Relaxed structures: In2GeSiO7

One point defect at a time was put into In2GeSiO7: O vacancy (site 4 of 5); Li interstitial. The perfect cell has 33 atoms. Its lattice was held, and the atoms relaxed.

A neutral O vacancy (site 4 of 5) in In2GeSiO7 (Cm), 33-atom cell, relaxed in PBEsol (VASP):
32
Lattice="3.3631 4.4664 -4.7432 6.095 0.8043 4.7417 0.9114 -6.0799 -4.7417" pbc="T T T"
Si 3.655 -2.437 -7.507
O 4.571 -1.219 -7.03
Ge 5.603 0.152 -6.643
O 3.093 -3.183 -6.157
O 6.905 -0.607 -5.728
O 4.515 1.192 -5.728
In 7.056 -2.43 -4.681
In 2.721 0.834 -4.681
O 5.168 -2.681 -3.705
O 8.473 -1.087 -3.666
O 3.002 -1.05 -3.705
O 3.62 2.567 -3.666
O 2.638 -3.787 -3.523
O 6.572 1.438 -3.534
Si 4.221 -1.684 -2.788
O 5.122 -0.488 -2.171
Ge 6.161 0.892 -1.928
O 3.644 -2.451 -1.432
O 7.68 2.91 -1.364
O 6.685 -3.295 -1.056
O 1.992 0.238 -1.056
O 7.482 0.243 -0.954
O 5.172 1.982 -0.954
In 4.895 -3.655 -0.019
In 2.141 -1.581 -0.019
In 7.62 -1.645 -0.012
In 3.32 1.593 -0.012
O 5.758 -1.91 1.06
O 3.579 -0.27 1.06
Si 4.851 -0.848 1.958
O 5.784 0.392 2.378
Ge 6.86 1.82 2.555

A neutral Li interstitial in In2GeSiO7 (Cm), 33-atom cell, relaxed in PBEsol (VASP):
34
Lattice="3.3631 4.4664 -4.7432 6.095 0.8043 4.7417 0.9114 -6.0799 -4.7417" pbc="T T T"
Si 3.627 -2.507 -7.537
O 4.55 -1.304 -7.012
Ge 5.563 0.064 -6.681
O 3.061 -3.253 -6.181
O 6.936 -0.605 -5.811
O 4.533 1.195 -5.813
In 5.454 2.857 -4.772
In 7.062 -2.419 -4.723
In 2.754 0.819 -4.725
O 5.213 -2.629 -3.689
O 8.476 -1.102 -3.689
O 3.061 -1.014 -3.688
O 3.629 2.537 -3.691
O 6.615 1.471 -3.64
O 2.668 -3.775 -3.498
Si 4.306 -1.597 -2.797
O 5.221 -0.377 -2.202
Ge 6.304 1.057 -1.97
O 7.616 2.796 -1.476
O 3.808 -2.26 -1.362
O 7.578 0.228 -1.061
O 5.159 2.054 -1.06
O 6.69 -3.2 -0.985
O 2.115 0.25 -0.983
Li 4.837 -0.89 -0.439
In 4.908 -3.725 -0.026
In 7.736 -1.568 0.025
In 3.39 1.708 0.027
O 5.835 -1.691 1.017
O 3.803 -0.15 1.02
O 7.113 2.129 1.184
Si 4.932 -0.772 2.058
O 5.778 0.336 2.874
Ge 6.843 1.765 2.879
